Relaxed structures: V2O5

Shear strain was applied to V2O5 between [010] and [001]. The strain is the decrease of the right angle between them, in hundredths of a radian. Only the atoms relaxed in the strained cells.

V2O5 (Pmmn), +0.75% shear strain between [010] and [001], relaxed in r2SCAN (VASP):
{"group": "P2_1/m", "cell": {"a": 4.273, "b": 3.549, "c": 11.587, "beta": 90.43}, "sites": [["O", "2e", 0.0046, 0.75, 0.4315], ["O", "2e", 0.0048, 0.75, 0.0684], ["O", "2e", 0.0069, 0.25, 0.2499], ["O", "2e", 0.4825, 0.25, 0.3974], ["O", "2e", 0.4827, 0.25, 0.1039], ["V", "2e", 0.1104, 0.25, 0.3986], ["V", "2e", 0.1106, 0.25, 0.1019]]}

V2O5 (Pmmn), +0.75% shear strain between [010] and [001], relaxed in PBEsol (GPAW):
{"group": "P2_1/m", "cell": {"a": 4.338, "b": 3.549, "c": 11.557, "beta": 90.43}, "sites": [["O", "2e", 0.0053, 0.75, 0.4314], ["O", "2e", 0.0055, 0.75, 0.0685], ["O", "2e", 0.0067, 0.25, 0.2499], ["O", "2e", 0.4765, 0.25, 0.3973], ["O", "2e", 0.4767, 0.25, 0.1042], ["V", "2e", 0.1128, 0.25, 0.3987], ["V", "2e", 0.113, 0.25, 0.1017]]}

V2O5 (Pmmn), +0.75% shear strain between [010] and [001], relaxed in HSE06 (VASP) (doubtful: it relaxed to a cell whose proportions differ from the given one's by over 8%):
{"group": "P2_1/m", "cell": {"a": 4.7, "b": 3.549, "c": 11.353, "beta": 90.43}, "sites": [["O", "2e", 0.0012, 0.25, 0.2499], ["O", "2e", 0.0092, 0.75, 0.4317], ["O", "2e", 0.0096, 0.75, 0.0683], ["O", "2e", 0.4417, 0.25, 0.396], ["O", "2e", 0.4421, 0.25, 0.1059], ["V", "2e", 0.1097, 0.25, 0.3992], ["V", "2e", 0.11, 0.25, 0.1012]]}

V2O5 (Pmmn), +1.5% shear strain between [010] and [001], relaxed in r2SCAN (VASP):
{"group": "P2_1/m", "cell": {"a": 4.273, "b": 3.549, "c": 11.587, "beta": 90.86}, "sites": [["O", "2e", 0.0043, 0.75, 0.4315], ["O", "2e", 0.0048, 0.75, 0.0684], ["O", "2e", 0.0066, 0.25, 0.2499], ["O", "2e", 0.4823, 0.25, 0.3981], ["O", "2e", 0.4826, 0.25, 0.1047], ["V", "2e", 0.1102, 0.25, 0.3988], ["V", "2e", 0.1104, 0.25, 0.1021]]}

V2O5 (Pmmn), +1.5% shear strain between [010] and [001], relaxed in PBEsol (GPAW):
{"group": "P2_1/m", "cell": {"a": 4.338, "b": 3.549, "c": 11.557, "beta": 90.86}, "sites": [["O", "2e", 0.005, 0.75, 0.4314], ["O", "2e", 0.0056, 0.75, 0.0685], ["O", "2e", 0.0066, 0.25, 0.2499], ["O", "2e", 0.4764, 0.25, 0.398], ["O", "2e", 0.4768, 0.25, 0.105], ["V", "2e", 0.1126, 0.25, 0.3989], ["V", "2e", 0.113, 0.25, 0.1019]]}

V2O5 (Pmmn), +1.5% shear strain between [010] and [001], relaxed in HSE06 (VASP) (doubtful: it relaxed to a cell whose proportions differ from the given one's by over 8%):
{"group": "P2_1/m", "cell": {"a": 4.7, "b": 3.549, "c": 11.354, "beta": 90.86}, "sites": [["O", "2e", 0.0012, 0.25, 0.2498], ["O", "2e", 0.0091, 0.75, 0.4317], ["O", "2e", 0.0098, 0.75, 0.0683], ["O", "2e", 0.4415, 0.25, 0.3969], ["O", "2e", 0.4423, 0.25, 0.1068], ["V", "2e", 0.1095, 0.25, 0.3995], ["V", "2e", 0.1102, 0.25, 0.1015]]}

V2O5 (Pmmn), +2.25% shear strain between [010] and [001], relaxed in r2SCAN (VASP):
{"group": "P2_1/m", "cell": {"a": 4.273, "b": 3.549, "c": 11.588, "beta": 91.29}, "sites": [["O", "2e", 0.0041, 0.75, 0.4314], ["O", "2e", 0.0048, 0.75, 0.0684], ["O", "2e", 0.0066, 0.25, 0.2498], ["O", "2e", 0.4822, 0.25, 0.3987], ["O", "2e", 0.4826, 0.25, 0.1053], ["V", "2e", 0.1101, 0.25, 0.399], ["V", "2e", 0.1105, 0.25, 0.1023]]}

V2O5 (Pmmn), +2.25% shear strain between [010] and [001], relaxed in PBEsol (GPAW):
{"group": "P2_1/m", "cell": {"a": 4.339, "b": 3.549, "c": 11.558, "beta": 91.29}, "sites": [["O", "2e", 0.0048, 0.75, 0.4314], ["O", "2e", 0.0056, 0.75, 0.0685], ["O", "2e", 0.0065, 0.25, 0.2498], ["O", "2e", 0.4762, 0.25, 0.3988], ["O", "2e", 0.4768, 0.25, 0.1058], ["V", "2e", 0.1124, 0.25, 0.3991], ["V", "2e", 0.113, 0.25, 0.1022]]}

V2O5 (Pmmn), +2.25% shear strain between [010] and [001], relaxed in HSE06 (VASP) (doubtful: it relaxed to a cell whose proportions differ from the given one's by over 8%):
{"group": "P2_1/m", "cell": {"a": 4.701, "b": 3.549, "c": 11.354, "beta": 91.3}, "sites": [["O", "2e", 0.0008, 0.25, 0.2497], ["O", "2e", 0.0087, 0.75, 0.4317], ["O", "2e", 0.0097, 0.75, 0.0683], ["O", "2e", 0.4412, 0.25, 0.3977], ["O", "2e", 0.4422, 0.25, 0.1079], ["V", "2e", 0.1092, 0.25, 0.3997], ["V", "2e", 0.1101, 0.25, 0.1018]]}
